Trigonal ReTiS4 from first principles

ReTiS4 was modelled from MoVS4 (R3m; itself made from MoS2 by substitution) by replacing Mo by Re, then replacing V by Ti.

How was it computed?
Structure relaxed by rev-vdW-DF2 in the program VASP.

Computing times, on virtual CPUs of a shared Intel Xeon server
Method | k-points | One run
rev-vdW-DF2 (VASP) | 14×14×14 | not given
r2SCAN+D3(BJ) (VASP) | 14×14×14 | not given
PBEsol+DMFT (w2dynamics) | 12×12×12 | 13 min on 8 CPUs
One run is the wall time to compute the 6-atom cell from scratch, at fixed geometry with those k-points, plus any analysis of its bands, orbitals and charges, which differs between methods. DMFT's k-points and times are for primitive cells, which can have fewer atoms, and one run covers its bands and all the iterations of its loop.

A machine-learned potential finds that this structure, once disturbed, distorts and gains at least 19 meV per atom. The formation energy's elemental references include the S8 molecule. The density of states is a broadened average over interpolated bands, and can be 20% or more from the value at the Fermi level itself.

Where are the atoms?
The crystal is trigonal (R3m). Its primitive cell in POSCAR format:
ReTiS4
1.0
1.642 2.8441 0
-1.642 2.8441 0
0 -1.896 11.5038
S Ti Re
4 1 1
Direct
0.2889 0.2889 0.8667
0.3765 0.3765 0.1296
0.7913 0.7913 0.3739
0.877 0.877 0.6309
0.9996 0.9996 0.9988
0.5007 0.5007 0.5022

What does the calculation predict?
Formation energy (eV/atom): rev-vdW-DF2 gives −0.889
Volume per atom (Å³): rev-vdW-DF2 gives 17.91
Density of states at E_F (states/eV per atom): rev-vdW-DF2 gives 0.75

It has no band gap in rev-vdW-DF2, and the states at the Fermi level are mainly Re d and Ti d. Dynamical mean-field theory (PBEsol+DMFT in w2dynamics; U = 3.7 eV and J = 0.57 eV on Ti d; a static U of 3 eV on S p) describes the paramagnet at 600 K. Such results depend on U and J, and some true Mott insulators stay metals. The paramagnet is a Fermi liquid. It has a mass enhancement of 1.1 and no large unscreened d moment.